Relaxed structures from a DFT study of B on O's site in Cu2O (Pn-3m)

They can include metastable forms and reference structures, such as a clean host or a free molecule. Learned potentials proposed many of the starting structures, and made any amorphous part.

A periodic cell (BCu36O17, charge -3), relaxed in r2SCAN:
54
Lattice="0 -4.2466 -8.4931 -8.4931 0 4.2466 -4.2466 8.4931 0" pbc="T T T"
O -3.206 1.213 -7.555
Cu -4.274 -2.051 -6.551
Cu -2.338 0.061 -6.414
Cu -4.152 2.343 -6.404
Cu -6.252 4.31 -6.254
O -5.381 -0.886 -5.676
O -1.403 -1.017 -5.265
O -9.32 3.304 -5.294
O -5.197 3.245 -5.146
Cu -6.401 -2.109 -4.536
Cu -4.401 -0.148 -4.277
Cu -8.461 0.057 -4.251
Cu -10.466 2.29 -4.215
Cu -2.256 -2.095 -4.066
Cu -2.187 1.792 -4.113
Cu -6.295 2.179 -4.147
Cu -8.324 4.292 -4.057
Cu -4.189 4.396 -4.072
Cu -8.139 -3.917 -3.914
O -7.34 1.069 -3.15
O -3.276 0.73 -3.082
B -7.006 -2.777 -2.782
O -7.375 5.377 -2.843
Cu -4.955 -2.432 -2.474
Cu -6.677 -0.678 -2.49
Cu -8.737 -2.102 -2.131
Cu -4.173 1.955 -2.051
Cu -10.576 3.994 -2.103
Cu -1.981 0.004 -1.966
Cu -8.456 1.968 -2.024
Cu -6.271 4.196 -2.009
Cu -4.071 6.588 -1.977
O -5.272 -0.973 -0.992
O -5.226 3.053 -1.016
O -9.586 2.839 -0.88
O -5.027 7.669 -0.83
Cu -10.941 6.049 -0.696
Cu -8.592 4.171 -0.063
Cu -4.214 4.27 -0.054
Cu -8.657 -0.068 0.004
Cu -4.207 0.018 0.038
Cu -6.369 2.016 0.018
Cu -2.033 2.139 0.023
Cu -6.225 6.552 0.015
O -7.534 5.46 0.749
O -7.481 0.943 1.034
O -3.09 1.056 1.109
O -11.568 5.552 1.138
Cu -6.45 4.397 1.78
Cu -8.384 6.493 2.025
Cu -10.563 4.4 2.138
Cu -6.275 0.126 2.221
Cu -8.447 2.068 2.176
O -9.54 3.249 3.135

A periodic cell (BCu36O17, charge -1), relaxed in r2SCAN:
54
Lattice="0 -4.2466 -8.4931 -8.4931 0 4.2466 -4.2466 8.4931 0" pbc="T T T"
O -0.94 -3.159 -7.463
O -3.255 0.891 -7.337
Cu -4.262 -2.27 -6.394
Cu -4.335 2.14 -6.406
Cu -6.777 4.481 -6.413
Cu -6.345 -0.137 -6.302
Cu -2.137 -0.107 -6.267
O -5.483 3.279 -5.441
O -9.537 2.98 -5.349
O -5.374 -1.236 -5.163
O -0.966 -1.033 -5.176
Cu -8.523 4.217 -4.365
Cu -4.248 4.228 -4.422
Cu -2.176 -2.109 -4.261
Cu -6.445 2.184 -4.308
Cu -8.582 -0.041 -4.166
Cu -4.315 -0.028 -4.219
Cu -10.576 1.929 -4.169
Cu -6.55 -2.003 -3.826
B -8.112 -3.204 -3.264
O -3.183 1.128 -3.266
O -7.452 1.118 -3.166
O -7.594 5.369 -3.229
Cu -10.898 4.092 -2.605
Cu -4.25 6.255 -2.351
Cu -2.124 -0.029 -2.276
Cu -8.573 2.261 -2.206
Cu -6.537 4.273 -2.151
Cu -4.26 -1.96 -2.097
Cu -6.251 0.152 -2.071
Cu -4.27 2.136 -2.145
Cu -7.931 -1.673 -1.927
O -5.355 7.283 -1.282
O -9.698 3.388 -1.237
O -5.435 3.172 -1.136
O -5.099 -0.798 -0.911
Cu -10.668 2.254 -0.118
Cu -8.524 4.301 -0.12
Cu -6.334 6.21 -0.144
Cu -10.46 6.489 -0.018
Cu -8.478 0.108 0.144
Cu -6.381 2.16 0.114
Cu -4.289 4.033 0.072
Cu -2.568 2.108 0.313
Cu -4.269 0.339 0.383
O -11.567 5.257 0.859
O -7.333 5.178 1.021
O -7.441 1.159 1.271
Cu -8.378 6.314 2.045
Cu -10.671 4.191 2.102
Cu -6.368 -0.072 2.187
Cu -8.61 2.171 2.301
O -9.797 3.143 3.347
Cu -12.396 7.846 4.094

A periodic cell (BCu36O17, charge +1), relaxed in r2SCAN:
54
Lattice="0 -4.2466 -8.4931 -8.4931 0 4.2466 -4.2466 8.4931 0" pbc="T T T"
O -3.28 1.042 -7.412
O -0.921 -2.863 -7.129
Cu -4.329 -2.27 -6.485
Cu -6.831 4.494 -6.451
Cu -4.372 2.208 -6.437
Cu -2.207 0.069 -6.26
O -5.527 3.306 -5.47
O -9.497 2.978 -5.368
O -5.392 -1.249 -5.19
O -1.102 -0.891 -5.138
Cu -8.501 4.197 -4.367
Cu -4.293 4.216 -4.405
Cu -6.441 2.155 -4.326
Cu -2.18 2.181 -4.335
Cu -2.221 -2.049 -4.223
Cu -8.543 -0.076 -4.167
Cu -4.298 -0.094 -4.207
Cu -10.568 1.954 -4.244
Cu -6.626 -2.302 -4.12
B -8.212 -3.207 -3.264
O -3.176 1.045 -3.223
O -7.424 1.053 -3.17
O -7.583 5.334 -3.233
Cu -10.869 4.427 -2.351
Cu -2.08 -0.011 -2.154
Cu -8.564 2.185 -2.199
Cu -6.496 4.257 -2.167
Cu -4.238 6.271 -2.243
Cu -4.322 -2.05 -2.114
Cu -6.328 0.032 -2.059
Cu -4.238 2.074 -2.111
Cu -8.062 -1.724 -1.809
O -5.385 3.171 -1.152
O -9.723 3.307 -1.248
O -5.223 7.387 -1.133
O -5.193 -0.919 -0.925
Cu -8.533 4.246 -0.158
Cu -6.269 6.271 -0.093
Cu -10.557 6.362 -0.06
Cu -4.276 4.132 0.003
Cu -6.329 2.157 0.089
Cu -8.507 0.147 0.16
Cu -4.221 0.301 0.233
Cu -2.588 2.095 0.251
O -11.632 5.205 0.935
O -7.335 5.161 0.952
O -7.377 1.141 1.243
Cu -8.388 6.241 2.021
Cu -6.222 -0.033 2.115
Cu -10.659 4.139 2.132
Cu -6.349 4.089 2.134
Cu -8.535 2.115 2.34
O -9.739 3.095 3.365
Cu -12.127 8.103 3.955

A periodic cell (BCu36O17, charge -2, atomic moments summing to 0.9 μB), relaxed in r2SCAN:
54
Lattice="0 -4.2466 -8.4931 -8.4931 0 4.2466 -4.2466 8.4931 0" pbc="T T T"
O -3.468 0.995 -7.353
Cu -3.857 2.812 -6.679
Cu -5.661 4.594 -6.673
Cu -2.285 0.039 -6.346
Cu -4.406 -2.26 -6.159
Cu -6.378 -0.124 -6.215
O -1.097 -0.855 -5.284
O -9.591 2.985 -5.201
O -5.322 3.254 -5.243
O -5.573 -1.326 -5.062
Cu -3.819 4.554 -4.9
Cu -2.167 -2.002 -4.292
Cu -4.396 -0.134 -4.256
Cu -6.384 2.174 -4.278
Cu -8.587 -0.106 -4.242
Cu -10.777 1.909 -4.24
Cu -8.63 4.186 -4.131
Cu -6.722 -2.486 -3.951
O -3.283 1.164 -3.52
O -7.435 0.997 -3.282
O -7.448 5.343 -3.261
B -12.052 4.841 -2.773
Cu -2.287 0.055 -2.437
Cu -4.305 2.1 -2.315
Cu -8.371 -1.858 -2.154
Cu -6.385 4.248 -2.212
Cu -4.333 6.347 -2.249
Cu -4.259 -2.109 -2.136
Cu -6.389 -0.052 -2.147
Cu -8.275 2.124 -2.094
Cu -10.301 4.263 -2.064
O -5.503 7.464 -1.387
O -5.343 3.11 -1.181
O -5.255 -1.008 -1.011
O -9.15 3.209 -0.902
Cu -10.509 2.231 -0.102
Cu -6.322 6.455 -0.081
Cu -8.463 0.14 0.021
Cu -6.316 2.102 0.035
Cu -4.354 4.16 -0.036
Cu -4.249 0.01 0.146
Cu -2.3 2.075 0.123
Cu -10.558 6.396 0.073
Cu -8.166 4.327 0.15
O -11.67 5.285 1.066
O -7.346 1.064 1.169
O -7.146 5.433 1.211
O -3.234 0.995 1.312
Cu -10.706 4.192 2.161
Cu -8.407 6.32 2.22
Cu -6.395 -0.096 2.278
Cu -8.506 2.036 2.253
O -9.715 3.065 3.218
Cu -8.524 -0.035 3.99

A periodic cell (BCu36O17, atomic moments summing to 0.9 μB), relaxed in r2SCAN:
54
Lattice="0 -4.2466 -8.4931 -8.4931 0 4.2466 -4.2466 8.4931 0" pbc="T T T"
O -0.864 -3.264 -7.746
O -3.232 0.943 -7.338
Cu -4.24 -2.203 -6.433
Cu -4.352 2.15 -6.428
Cu -6.774 4.54 -6.433
Cu -6.371 -0.164 -6.3
Cu -2.115 -0.1 -6.293
O -5.502 3.31 -5.51
O -9.543 3.028 -5.333
O -5.343 -1.216 -5.168
O -0.953 -1.085 -5.241
Cu -4.284 4.242 -4.463
Cu -8.516 4.237 -4.355
Cu -2.156 -2.152 -4.304
Cu -6.421 2.22 -4.321
Cu -4.298 -0.018 -4.2
Cu -10.62 2.022 -4.167
Cu -8.506 -0.001 -4.132
Cu -6.458 -1.989 -3.808
B -8.071 -3.139 -3.316
O -3.198 1.131 -3.215
O -7.583 5.377 -3.229
O -7.369 1.125 -3.141
Cu -10.873 4.201 -2.571
Cu -2.142 -0.059 -2.253
Cu -4.284 6.202 -2.336
Cu -8.542 2.224 -2.187
Cu -4.263 -1.975 -2.08
Cu -4.266 2.145 -2.078
Cu -6.538 4.282 -2.13
Cu -6.228 0.135 -2.014
Cu -7.866 -1.727 -1.897
O -9.718 3.333 -1.254
O -5.404 7.213 -1.275
O -5.446 3.185 -1.09
O -5.113 -0.845 -0.859
Cu -10.681 2.217 -0.104
Cu -8.563 4.24 -0.107
Cu -6.398 6.172 -0.122
Cu -3.984 7.846 -0.134
Cu -10.468 6.448 0.032
Cu -8.512 0.064 0.125
Cu -6.42 2.136 0.106
Cu -4.273 4.079 0.072
Cu -4.265 0.39 0.342
Cu -2.528 2.122 0.273
O -11.601 5.217 0.865
O -7.397 5.14 1.046
O -7.491 1.13 1.256
Cu -10.673 4.209 2.135
Cu -8.425 6.264 2.092
Cu -6.403 -0.056 2.206
Cu -8.621 2.213 2.268
O -9.734 3.221 3.381

A periodic cell (BCu36O17, atomic moments summing to 0.9 μB), relaxed in r2SCAN:
54
Lattice="0 -4.2466 -8.4931 -8.4931 0 4.2466 -4.2466 8.4931 0" pbc="T T T"
O -3.165 1.215 -7.509
Cu -0.724 -2.179 -6.384
Cu -6.288 -0.104 -6.373
Cu -4.221 2.249 -6.377
Cu -6.39 4.255 -6.386
Cu -4.329 -2.173 -6.285
Cu -2.255 0.16 -6.291
O -9.341 3.079 -5.509
O -5.343 3.185 -5.219
O -5.402 -1.159 -5.131
O -1.359 -0.907 -5.091
Cu -6.298 -2.755 -4.473
Cu -10.479 2.079 -4.418
Cu -8.456 4.206 -4.283
Cu -4.213 4.302 -4.214
Cu -4.311 -0.065 -4.052
Cu -8.464 0.008 -4.146
Cu -6.31 2.031 -4.107
Cu -2.352 -2.055 -4.046
Cu -8.536 -3.882 -3.865
O -3.073 1.053 -3.164
O -7.295 0.905 -2.994
O -7.613 5.296 -3.012
B -7.337 -2.765 -2.737
Cu -10.508 4.007 -2.742
Cu -4.029 6.513 -2.15
Cu -4.216 2.048 -2.094
Cu -8.428 2.089 -2.096
Cu -6.408 4.234 -2.086
Cu -1.993 0.022 -2.015
Cu -5.901 -0.069 -1.898
O -7.175 -1.848 -1.812
Cu -4.067 -1.813 -1.821
O -9.606 3.255 -1.205
O -5.261 3.184 -1.067
O -4.999 7.596 -0.956
Cu -4.239 -0.162 -0.146
Cu -10.588 2.153 -0.065
Cu -8.475 4.305 -0.148
Cu -4.213 4.326 -0.053
Cu -6.136 6.435 -0.054
Cu -10.13 6.521 -0.115
Cu -6.332 2.121 0.012
Cu -2.147 2.118 0.046
Cu -8.656 0.103 0.144
O -7.18 5.196 0.882
O -11.527 5.462 0.908
O -3.321 1.034 1.047
O -7.408 1.084 1.116
Cu -8.326 6.289 1.843
Cu -6.239 -0.085 1.976
Cu -10.54 4.353 2.035
Cu -8.467 2.154 2.206
O -9.579 3.258 3.21

A periodic cell (BCu80O39, charge -1), relaxed in r2SCAN:
120
Lattice="4.2466 8.4931 8.4931 8.4931 -4.2466 8.4931 4.2466 8.4931 -8.4931" pbc="T T T"
Cu 6.388 6.477 -4.366
Cu 6.416 10.698 -4.253
O 5.255 9.543 -3.378
O 5.467 5.297 -3.261
Cu 4.37 6.331 -2.191
Cu 6.307 8.534 -2.243
Cu 6.485 4.284 -2.083
Cu 8.511 10.544 -2.09
Cu 6.433 12.778 -2.083
Cu 2.181 4.121 -2.007
Cu 8.508 6.407 -1.955
O 7.311 7.525 -1.075
O 7.435 11.619 -1.044
O 3.085 2.964 -0.876
O 7.495 3.267 -0.915
Cu 6.369 2.155 0.037
Cu 6.326 6.377 -0.013
Cu 4.297 8.48 0.019
Cu 6.355 10.588 0.045
Cu 4.166 4.147 0.055
Cu 8.492 8.392 0.067
Cu 10.647 10.498 0.084
Cu 8.539 12.603 0.066
Cu 8.471 4.511 0.203
Cu 10.184 6.252 0.189
Cu 1.943 2.232 0.503
O 5.253 5.295 1.025
O 5.25 1.087 1.068
O 11.83 5.285 1.074
B 13.142 5.293 1.089
O 9.537 9.472 1.149
O 9.595 13.67 1.129
O 5.298 9.55 1.151
Cu 1.924 -0.142 1.653
Cu 10.188 4.341 1.947
Cu 8.495 6.115 1.956
Cu 8.525 2.163 2.101
Cu 6.345 4.252 2.099
Cu 4.251 6.409 2.108
Cu 8.451 14.858 2.057
Cu 4.241 2.182 2.17
Cu 2.272 4.402 2.171
Cu 6.431 8.477 2.15
Cu 10.633 8.474 2.242
Cu 8.478 10.546 2.224
Cu 6.394 12.73 2.207
Cu 10.648 12.651 2.231
Cu 13.228 6.932 2.293
O 3.079 -0.834 3.046
O 11.506 3.23 2.987
O 7.591 7.388 3.086
O 7.343 3.116 3.166
O 3.324 3.325 3.311
O 11.738 7.516 3.348
O 7.417 11.626 3.291
O 11.747 11.655 3.325
Cu 8.553 4.197 4.064
Cu 12.651 4.216 4.065
Cu 4.197 0.071 4.206
Cu 10.664 2.107 4.177
Cu 6.584 6.351 4.221
Cu 8.583 0.014 4.309
Cu 6.366 2.049 4.297
Cu 4.475 4.288 4.348
Cu 10.681 6.331 4.255
Cu 8.551 8.449 4.256
Cu 8.573 12.697 4.266
Cu 12.784 12.794 4.337
Cu 4.297 8.559 4.368
Cu 12.768 8.605 4.408
Cu 6.372 10.589 4.418
Cu 10.646 10.601 4.377
O 9.639 5.158 5.209
O 5.338 0.956 5.373
O 9.74 1.008 5.356
O 5.59 5.313 5.378
O 9.554 9.513 5.399
O 13.887 9.68 5.397
O 13.813 13.901 5.39
O 5.313 9.561 5.54
Cu 10.731 4.139 6.287
Cu 8.641 6.243 6.298
Cu 4.335 6.304 6.293
Cu 12.764 6.314 6.315
Cu 8.623 2.002 6.441
Cu 10.657 8.442 6.434
Cu 14.888 12.764 6.368
Cu 6.352 -0.089 6.508
Cu 6.523 4.143 6.458
Cu 6.423 8.385 6.468
Cu 8.448 10.498 6.505
Cu 12.8 10.714 6.488
Cu 8.424 -2.139 6.586
O 15.928 11.575 7.303
O 11.804 3.133 7.398
O 7.592 7.259 7.395
O 7.528 3.025 7.523
O 11.758 7.364 7.469
O 7.281 -1.164 7.668
Cu 4.678 7.892 8.378
Cu 10.669 2.135 8.46
Cu 6.504 6.194 8.521
Cu 10.639 6.348 8.537
Cu 8.529 8.421 8.492
Cu 12.795 8.461 8.536
Cu 14.904 10.571 8.456
Cu 8.472 -0.069 8.614
Cu 8.524 4.188 8.572
O 9.589 1.132 9.556
O 9.516 5.353 9.621
O 13.857 9.55 9.585
Cu 8.427 6.494 10.604
Cu 10.592 8.549 10.643
Cu 8.566 2.184 10.668
Cu 10.627 4.322 10.679
Cu 12.734 6.406 10.687
O 11.77 3.286 11.701
O 11.689 7.521 11.728
Cu 10.697 2.215 12.768
Cu 10.633 6.456 12.805

A periodic cell (BCu80O39, charge +1), relaxed in r2SCAN:
120
Lattice="4.2466 8.4931 8.4931 8.4931 -4.2466 8.4931 4.2466 8.4931 -8.4931" pbc="T T T"
Cu 6.381 6.473 -4.351
Cu 6.387 10.627 -4.317
O 5.257 9.568 -3.317
O 5.422 5.353 -3.226
Cu 6.33 8.521 -2.229
Cu 6.455 4.298 -2.104
Cu 4.332 6.381 -2.144
Cu 8.546 10.511 -2.126
Cu 6.486 12.783 -2.059
Cu 2.17 4.14 -2.024
Cu 8.528 6.347 -2.007
O 7.36 7.479 -1.112
O 7.518 11.623 -1.066
O 3.054 3.003 -0.854
O 7.47 3.29 -0.937
Cu 6.381 2.142 0.013
Cu 6.343 6.379 -0.025
Cu 8.494 8.417 0.014
Cu 4.278 8.497 0.01
Cu 6.397 10.611 0.005
Cu 8.537 12.718 0.029
Cu 1.851 1.889 0.146
Cu 4.172 4.164 0.059
Cu 10.157 6.226 0.144
Cu 8.458 4.497 0.191
O 5.32 1.02 1.042
O 5.28 5.288 1.027
B 13.008 5.269 1.054
O 9.529 9.537 1.065
O 5.337 9.559 1.095
O 9.577 13.831 1.091
O 11.813 5.608 1.403
Cu 1.869 0.169 1.932
Cu 10.158 4.36 1.943
Cu 8.456 6.146 1.91
Cu 8.465 14.991 2.048
Cu 4.296 2.105 2.121
Cu 8.52 2.198 2.081
Cu 2.194 4.248 2.145
Cu 6.349 4.231 2.106
Cu 4.287 6.394 2.123
Cu 6.443 8.477 2.121
Cu 8.488 10.621 2.147
Cu 6.402 12.792 2.134
Cu 10.603 8.616 2.24
Cu 10.651 12.774 2.172
Cu 13.145 6.835 2.412
O 3.071 -0.889 3.005
O 11.513 3.314 2.987
O 7.58 7.389 3.096
O 7.355 3.12 3.191
O 3.296 3.211 3.214
O 7.451 11.717 3.217
O 11.727 11.703 3.227
O 11.682 7.68 3.391
Cu 8.547 4.209 4.093
Cu 12.663 4.286 4.075
Cu 4.215 -0.013 4.175
Cu 10.675 2.153 4.164
Cu 6.514 6.363 4.2
Cu 8.534 8.501 4.234
Cu 8.561 12.778 4.245
Cu 8.598 0.004 4.287
Cu 6.382 2.006 4.287
Cu 4.369 4.252 4.291
Cu 10.659 6.459 4.298
Cu 4.325 8.565 4.3
Cu 6.41 10.666 4.33
Cu 10.621 10.676 4.312
Cu 12.794 12.764 4.301
Cu 12.765 8.709 4.443
O 9.651 5.203 5.188
O 5.345 0.893 5.337
O 9.749 1.024 5.317
O 5.473 5.313 5.319
O 5.364 9.603 5.431
O 9.526 9.604 5.361
O 13.859 13.803 5.397
O 13.935 9.701 5.457
Cu 10.696 4.177 6.314
Cu 8.602 6.257 6.272
Cu 4.341 6.352 6.35
Cu 12.733 6.355 6.34
Cu 6.509 8.441 6.316
Cu 8.627 2.041 6.378
Cu 6.494 4.184 6.375
Cu 10.625 8.532 6.41
Cu 6.378 -0.14 6.484
Cu 8.433 10.575 6.499
Cu 12.825 10.745 6.513
Cu 14.954 12.758 6.464
Cu 8.487 -2.178 6.573
O 7.524 3.078 7.439
O 11.729 3.145 7.444
O 7.552 7.305 7.359
O 11.707 7.43 7.447
O 16.085 11.694 7.462
O 7.306 -1.234 7.648
Cu 4.966 8.142 8.238
Cu 6.408 2.055 8.502
Cu 10.652 2.057 8.485
Cu 8.54 4.191 8.52
Cu 6.519 6.222 8.463
Cu 10.645 6.361 8.522
Cu 8.542 8.417 8.462
Cu 12.784 8.508 8.493
Cu 14.942 10.682 8.502
Cu 8.46 -0.133 8.603
O 13.847 9.607 9.533
O 9.565 1.015 9.569
O 9.544 5.32 9.591
Cu 8.527 2.134 10.632
Cu 8.437 6.442 10.576
Cu 10.638 8.481 10.643
Cu 10.648 4.293 10.659
Cu 12.777 6.384 10.666
O 11.773 3.254 11.696
O 11.72 7.457 11.744
Cu 10.731 2.228 12.821
Cu 10.666 6.384 12.818

A periodic cell (BCu80O39, atomic moments summing to 0.9 μB), relaxed in r2SCAN:
120
Lattice="4.2466 8.4931 8.4931 8.4931 -4.2466 8.4931 4.2466 8.4931 -8.4931" pbc="T T T"
Cu 6.365 6.45 -4.341
Cu 6.466 10.66 -4.213
O 5.255 9.539 -3.368
O 5.437 5.285 -3.231
Cu 4.341 6.335 -2.178
Cu 6.31 8.514 -2.245
Cu 6.485 4.277 -2.076
Cu 8.49 10.539 -2.134
Cu 6.385 12.725 -2.112
Cu 2.166 4.128 -2.027
Cu 8.501 6.405 -1.971
O 7.334 7.529 -1.073
O 7.431 11.607 -1.065
O 3.094 2.989 -0.891
Cu 6.392 2.163 0.015
Cu 4.205 4.147 0.039
Cu 6.343 6.381 -0.015
Cu 4.275 8.474 0.003
Cu 10.672 10.529 0.045
Cu 6.35 10.578 0.027
Cu 8.516 12.61 0.049
Cu 10.2 6.255 0.126
Cu 8.503 8.432 0.053
Cu 8.477 4.522 0.207
Cu 2.001 2.179 0.462
O 11.878 5.141 0.746
O 5.295 1.072 1.042
O 5.273 5.293 1.028
B 13.141 5.318 1.019
O 5.287 9.539 1.126
O 9.569 9.509 1.122
O 9.563 13.679 1.133
Cu 1.877 -0.09 1.701
Cu 10.2 4.394 1.937
Cu 8.553 6.177 1.916
Cu 4.276 2.155 2.139
Cu 8.518 2.152 2.121
Cu 6.382 4.274 2.106
Cu 4.279 6.387 2.139
Cu 6.428 8.475 2.123
Cu 8.441 14.876 2.053
Cu 2.293 4.352 2.168
Cu 10.656 8.446 2.166
Cu 8.502 10.564 2.205
Cu 6.379 12.69 2.203
Cu 10.645 12.669 2.226
Cu 13.356 6.78 2.351
O 11.507 3.277 2.949
O 3.04 -0.882 3.033
O 7.597 7.399 3.061
O 7.386 3.155 3.185
O 11.775 7.431 3.218
O 3.333 3.268 3.282
O 7.426 11.613 3.286
O 11.755 11.643 3.284
Cu 12.65 4.259 4.031
Cu 10.652 2.148 4.141
Cu 8.575 4.233 4.106
Cu 4.165 0.053 4.164
Cu 10.677 6.33 4.187
Cu 6.588 6.365 4.194
Cu 8.553 8.46 4.228
Cu 8.576 0.018 4.297
Cu 6.365 2.074 4.27
Cu 4.48 4.265 4.302
Cu 12.736 8.544 4.331
Cu 10.654 10.596 4.341
Cu 8.565 12.689 4.271
Cu 12.775 12.778 4.322
Cu 6.364 10.59 4.413
O 9.627 5.245 5.238
O 5.31 0.967 5.305
O 9.746 1.026 5.32
O 5.587 5.321 5.334
O 9.545 9.53 5.37
O 13.832 9.616 5.355
O 13.8 13.883 5.389
O 5.278 9.581 5.528
Cu 10.698 4.186 6.302
Cu 4.308 6.268 6.263
Cu 8.592 6.309 6.331
Cu 12.744 6.317 6.302
Cu 14.828 12.685 6.346
Cu 8.633 2.032 6.4
Cu 6.561 4.194 6.417
Cu 10.64 8.448 6.397
Cu 8.402 -2.069 6.532
Cu 6.34 -0.044 6.462
Cu 6.346 8.423 6.51
Cu 8.451 10.519 6.484
Cu 12.786 10.687 6.459
O 15.848 11.467 7.268
O 11.76 3.14 7.39
O 7.513 7.307 7.434
O 11.719 7.362 7.438
O 7.546 3.064 7.486
O 7.274 -1.105 7.638
O 11.777 11.77 7.571
Cu 4.565 7.832 8.383
Cu 14.844 10.478 8.442
Cu 10.673 2.095 8.458
Cu 6.429 6.249 8.547
Cu 10.63 6.338 8.53
Cu 8.512 8.44 8.498
Cu 12.757 8.435 8.527
Cu 8.492 -0.074 8.597
Cu 8.546 4.191 8.565
O 9.618 1.068 9.569
O 9.53 5.338 9.635
O 13.811 9.501 9.609
Cu 8.418 6.46 10.61
Cu 10.615 8.533 10.639
Cu 8.579 2.138 10.661
Cu 10.64 4.299 10.691
Cu 12.727 6.387 10.677
O 11.762 3.241 11.717
O 11.689 7.497 11.733
Cu 10.681 2.166 12.774
Cu 10.631 6.437 12.815
Cu 12.768 4.306 12.852

A periodic cell (BCu36O17, charge -1), relaxed in r2SCAN:
54
Lattice="0 -4.2466 -8.4931 -8.4931 0 4.2466 -4.2466 8.4931 0" pbc="T T T"
O -3.172 1.222 -7.503
Cu -0.791 -2.198 -6.424
Cu -6.286 -0.105 -6.367
Cu -4.235 2.255 -6.369
Cu -6.447 4.24 -6.368
Cu -4.367 -2.16 -6.251
Cu -2.259 0.151 -6.301
O -9.333 3.046 -5.537
O -5.364 3.17 -5.203
O -5.428 -1.14 -5.095
O -1.355 -0.918 -5.107
Cu -6.286 -2.766 -4.43
Cu -10.48 2.083 -4.417
Cu -8.453 4.199 -4.301
Cu -8.487 -0.014 -4.153
Cu -4.225 4.302 -4.225
Cu -2.347 -2.059 -4.054
Cu -4.299 -0.053 -4.052
Cu -6.312 2.013 -4.089
Cu -8.546 -3.842 -3.825
O -3.046 1.05 -3.166
O -7.314 0.885 -2.997
O -7.603 5.294 -3.014
Cu -10.486 4.052 -2.752
B -7.383 -2.719 -2.683
Cu -4.209 2.033 -2.093
Cu -8.444 2.076 -2.106
Cu -6.4 4.239 -2.086
Cu -4.009 6.521 -2.137
Cu -1.96 0.026 -2.002
Cu -5.872 -0.058 -1.911
O -7.088 -1.822 -1.77
Cu -4.03 -1.813 -1.815
O -9.605 3.257 -1.211
O -5.257 3.185 -1.072
O -4.952 7.619 -0.933
Cu -4.185 -0.168 -0.171
Cu -10.583 2.154 -0.075
Cu -8.464 4.292 -0.145
Cu -10.085 6.519 -0.101
Cu -6.335 2.112 -0.006
Cu -2.228 2.115 0
Cu -4.21 4.322 -0.047
Cu -6.103 6.45 -0.047
Cu -8.658 0.096 0.133
O -7.145 5.181 0.86
O -11.541 5.467 0.896
O -3.391 1.049 1.065
O -7.41 1.079 1.106
Cu -8.314 6.269 1.813
Cu -6.233 -0.084 1.978
Cu -10.549 4.359 2.012
Cu -8.477 2.147 2.198
O -9.604 3.254 3.183

A periodic cell (BCu36O17, charge +1), relaxed in r2SCAN:
54
Lattice="0 -4.2466 -8.4931 -8.4931 0 4.2466 -4.2466 8.4931 0" pbc="T T T"
O -3.146 1.06 -7.366
Cu -0.376 -2.705 -6.413
Cu -6.308 0.094 -6.414
Cu -4.162 -2.053 -6.304
Cu -2.068 -0.07 -6.33
Cu -4.299 2.038 -6.277
Cu -6.451 4.13 -6.268
O -1.008 -1.223 -5.323
O -5.207 -0.896 -5.292
O -9.555 3.246 -5.285
O -5.41 3.048 -5.159
Cu -6.579 -2.176 -4.945
Cu -8.138 -3.968 -4.264
Cu -4.239 4.249 -4.291
Cu -2.186 -2.08 -4.155
Cu -8.443 -0.126 -4.187
Cu -10.613 2.195 -4.177
Cu -8.576 4.414 -4.212
Cu -4.166 0.074 -4.084
Cu -6.365 1.926 -4.027
B -7.033 -2.79 -3.101
O -3.013 1.121 -3.053
O -7.34 0.759 -2.966
O -7.632 5.516 -3.048
Cu -4.112 6.453 -2.184
O -6.363 -2.233 -2.147
Cu -8.449 1.973 -2.075
Cu -4.231 2.141 -2.072
Cu -11.145 3.878 -2.099
Cu -6.481 4.415 -2.093
Cu -1.983 -0.005 -1.973
Cu -4.129 -1.7 -1.764
Cu -5.936 0.046 -1.762
O -9.557 3.195 -1.194
O -5.332 3.307 -1.128
O -5.047 7.493 -0.922
Cu -6.378 2.176 -0.083
Cu -8.531 4.295 -0.087
Cu -8.429 -0.104 -0.044
Cu -4.277 -0.081 -0.03
Cu -10.524 2.144 -0.005
Cu -4.242 4.317 -0.011
Cu -6.313 6.442 -0.023
Cu -10.293 6.721 0.019
Cu -2.128 2.111 0.065
O -11.585 5.433 0.852
O -7.469 1.117 0.997
O -7.437 5.345 1.008
O -3.184 1.02 1.135
Cu -10.626 4.349 2.038
Cu -6.375 0.025 2.056
Cu -8.578 2.166 2.068
Cu -8.556 6.411 2.06
O -9.64 3.23 3.176

A periodic cell (BCu36O17, atomic moments summing to 0.9 μB), relaxed in r2SCAN:
54
Lattice="0 -4.2466 -8.4931 -8.4931 0 4.2466 -4.2466 8.4931 0" pbc="T T T"
O -3.14 1.086 -7.356
Cu -0.314 -2.804 -6.351
Cu -2.054 -0.082 -6.36
Cu -4.14 -2.049 -6.33
Cu -4.349 2.018 -6.259
Cu -6.495 4.101 -6.238
O -0.981 -1.252 -5.377
O -5.183 -0.886 -5.328
O -9.519 3.244 -5.29
O -5.472 3.007 -5.115
Cu -6.571 -2.15 -4.942
Cu -8.121 -3.932 -4.257
Cu -2.149 -2.101 -4.193
Cu -8.471 -0.133 -4.161
Cu -10.611 2.207 -4.194
Cu -4.287 4.223 -4.242
Cu -8.529 4.404 -4.207
Cu -4.141 0.083 -4.128
Cu -6.42 1.887 -3.995
B -6.989 -2.787 -3.08
O -3.029 1.123 -3.056
O -7.585 5.527 -3.055
O -7.385 0.738 -2.92
O -6.189 -2.169 -2.26
Cu -4.116 6.469 -2.173
Cu -8.502 1.971 -2.064
Cu -4.237 2.153 -2.071
Cu -11.234 3.902 -2.051
Cu -6.453 4.425 -2.088
Cu -1.992 0.014 -1.964
Cu -4.147 -1.703 -1.76
Cu -5.97 0.06 -1.707
O -9.605 3.218 -1.21
O -5.325 3.316 -1.104
O -5.044 7.52 -0.921
Cu -8.399 -0.138 -0.084
Cu -6.384 2.17 -0.082
Cu -8.545 4.286 -0.098
Cu -4.298 -0.085 0.01
Cu -10.54 2.159 -0.002
Cu -4.233 4.342 0
Cu -6.307 6.454 -0.03
Cu -10.306 6.722 0.036
Cu -2.112 2.123 0.051
O -11.612 5.439 0.859
O -7.484 1.102 0.98
O -7.434 5.33 0.978
O -3.152 1.023 1.125
Cu -6.296 4.338 2.048
Cu -10.642 4.364 2.033
Cu -8.54 6.413 2.026
Cu -6.373 0.023 2.06
Cu -8.59 2.145 2.075
O -9.647 3.253 3.156
